Computed properties of SrTa2V2O11 (Cm)

The starting structure is a calculated one from the Open Quantum Materials Database.

How was it computed?
HSE06: hybrid DFT (VASP), gave the structure
r2SCAN: meta-GGA DFT (VASP), relaxed for itself
PBEsol+U: local-orbital DFT (SIESTA; U = 3 eV on V 3d), at the HSE06 geometry
PET-MAD-S 1.6: machine-learned potential, relaxed for itself

Computing times, on virtual CPUs of a shared Intel Xeon server
Method | k-points | One run
HSE06 (VASP) | 3×3×2 | not given
r2SCAN (VASP) | 6×6×3 | not given
PBEsol+U (SIESTA) | 6×6×3 | 1.7 min on 4 CPUs
rSCAN (VASP) | 6×6×3 | not given
mTASK (VASP) | 6×6×3 | not given
RS-DDH (VASP) | 3×3×2 | not given
HSE06+BSE (VASP) | 5×5×3 | not given
PET-MAD-S 1.6 | n/a | under 1 s on 1 CPU
One run is the wall time to compute the 16-atom cell from scratch, at fixed geometry with those k-points, plus any analysis of its bands, orbitals and charges, which differs between methods. One run of RS-DDH (VASP) leaves out the run for its permittivity. Semilocal runs correct the energies, forces and stresses of HSE06 (VASP) for a coarse k-mesh, and a single run's time leaves them out. The time of a method with +BSE in its name includes its semilocal bands and screening, but not the run whose gap it borrows.

The HSE06 k-mesh is coarse, which can put its gap about 0.1 eV off.

Where are the atoms?
Monoclinic, Cm (No. 8), with a = 9.541 Å, b = 5.546 Å, c = 9.570 Å, β = 109.3°
O 2a (0.228, 0, 0.268), 2a (0.273, 0, 0.010), 2a (0.600, 0, 0.991), 2a (0.741, 0, 0.784), 2a (0.934, 0, 0.476), 4b (0.195, 0.251, 0.512), 4b (0.471, 0.259, 0.229), 4b (0.471, 0.259, 0.747)
V 2a (0.363, 0, 0.187), 2a (0.571, 0, 0.814)
Sr 2a (0.997, 0, 0.000)
Ta 2a (0.085, 0, 0.389), 2a (0.826, 0, 0.612)

Ta has 6 O at 1.89 to 2.06 Å; V has 4 O at 1.62 to 1.74 Å.

What does the calculation predict?
Band gap (eV): HSE06 gives 4.20, r2SCAN gives 3.12, PBEsol+U gives 2.76
Formation energy (eV/atom): HSE06 gives −2.872, r2SCAN gives −2.996
Volume per atom (Å³): HSE06 gives 14.94, r2SCAN gives 14.91, PET-MAD-S 1.6 gives 14.83
Harmonic-mean electron mass (m_e): r2SCAN gives 1.040

In HSE06 the gap is direct; the valence edge is mainly O p; the conduction edge is mainly Ta d and V d. Excitons were added by the Bethe-Salpeter equation (HSE06+BSE, in VASP), on r2SCAN bands moved rigidly to the gap of HSE06. In tests, such excitons' binding energies lay 10 to 90% above those of published calculations. The ions are held still. In a polar crystal their screening weakens the real binding, at times severalfold if it is well under 1 eV. The equation's k-mesh and limited bands can put its refractive index 5% off, or 10% near the absorption edge. HSE06's gap is often 1 to 3 eV too narrow in a wide-gap crystal, and about 1 eV in a thin film, which puts the excitons too low by as much, and an index up to 15% too high. In HSE06+BSE, the lowest direct exciton's binding energy is 1.08 eV, the lowest bright exciton's energy is 3.39 eV and the mean refractive index at 589 nm is 2.18. The binding energy counts from the smallest direct gap, and that exciton is dark or weak.

What is known of its stability?
At 0 K, PET-MAD-S 1.6 finds it unstable, with imaginary vibration at the zone centre (down to 42i cm⁻¹).